Computed properties of VSn2Te6 (R-3)

VSn2Te6 was derived from VSn2Se6 (R-3; itself made from SnSe2 by substitution) by replacing Se by Te.

r2SCAN+D3(BJ): meta-GGA DFT (our DFT code), gave the structure
HSE06+D3(BJ): hybrid DFT (our DFT code), relaxed for itself
rVV10: plane-wave DFT (our DFT code), relaxed for itself

Computing times, on virtual CPUs of a shared AMD EPYC server
Method | k-points | One run
r2SCAN+D3(BJ) (our DFT code) | 6×6×6 | 90 s on 2 CPUs
r2SCAN+D3(BJ) (VASP) | 6×6×6 | not given
rVV10 (our DFT code) | 6×6×6 | 62 s on 2 CPUs
r2SCAN+D3(BJ)+SOC (VASP) | 6×6×6 | not given
r2SCAN (our DFT code) | 6×6×6 | 84 s on 4 CPUs
HSE06+D3(BJ) (our DFT code) | 6×6×6 | 81 s on 16 CPUs
PBEsol+DMFT (w2dynamics) | 6×6×6 | not given
One run is the wall time to compute the 9-atom cell from scratch, at fixed geometry with those k-points, plus any analysis of its bands, orbitals and charges, which differs between methods. DMFT's k-points and times are for primitive cells, which can have fewer atoms, and one run covers its bands and all the iterations of its loop.

r2SCAN+D3(BJ) tends to overstate a metal's moments. HSE06+D3(BJ) (our DFT code): In tests on layered crystals, this functional made a layer's own lattice about 1% too small, and put the layers about 3% too close. HSE06+D3(BJ) tends to make a metal's bands too wide and its moments too large, so a GGA is often nearer to measurement. Bulk VSn2Te6 was computed with parallel spins. At its relaxed geometry under rVV10, the lower of two antiparallel starts ends about 35 meV per magnetic atom lower, so the moment, gap and stability given are not the ground state's. That test may not hold for r2SCAN+D3(BJ), which finds much larger moments.

data_VSn2Te6
_symmetry_space_group_name_H-M 'R-3'
_symmetry_Int_Tables_number 148
_cell_length_a 7.247
_cell_length_b 7.247
_cell_length_c 17.391
_cell_angle_alpha 90
_cell_angle_beta 90
_cell_angle_gamma 120
loop_
_atom_site_label
_atom_site_fract_x
_atom_site_fract_y
_atom_site_fract_z
V1 0 0 0.5
Te1 0.025 0.3548 0.2585
Sn1 0 0 0.1653

Property | Method and value
Formation energy (eV/atom) | r2SCAN+D3(BJ) gives −0.228, HSE06+D3(BJ) gives −0.274, rVV10 gives −0.149
Spin moment per atom (μB) | r2SCAN+D3(BJ) gives 0.23, HSE06+D3(BJ) gives 0.28, rVV10 gives 0.09
Volume per atom (Å³) | r2SCAN+D3(BJ) gives 29.29, HSE06+D3(BJ) gives 27.33, rVV10 gives 30.97
Bulk modulus (GPa) | r2SCAN+D3(BJ) gives 43, rVV10 gives 40

It has no band gap in r2SCAN+D3(BJ), and the states at the Fermi level are mainly Te p and V d. It has none in HSE06+D3(BJ) either. Dynamical mean-field theory (PBEsol+DMFT in w2dynamics; U = 4.9 eV and J = 0.64 eV on V d; a static U of 2 eV on Te p) describes the paramagnet at 600 K. Such results depend on U and J, and some true Mott insulators stay metals. The paramagnet is a bad metal, in which d electrons of V scatter too strongly to form quasiparticles, so it has no mass enhancement. It has unscreened d moments of up to 2.0 μB.

At 0 K, rVV10 finds no imaginary vibration at the zone centre.